Relaxed structures: K2TaNbO6

In K2TaNbO6, every Nb atom was replaced by V, Sb or Bi. Each began in the structure of K2TaNbO6, and the atoms and the lattice relaxed within its symmetry.

K2TaBiO6 (P4/mmm), held on the lattice of K2TaNbO6, relaxed in PBE (VASP):
{"group": "P4/mmm", "cell": {"a": 4.011, "c": 8.22}, "sites": [["Bi", "1b", 0, 0, 0.5], ["K", "2h", 0.5, 0.5, 0.245], ["O", "2e", 0, 0.5, 0.5], ["O", "2f", 0, 0.5, 0], ["O", "2g", 0, 0, 0.24], ["Ta", "1a", 0, 0, 0]]}
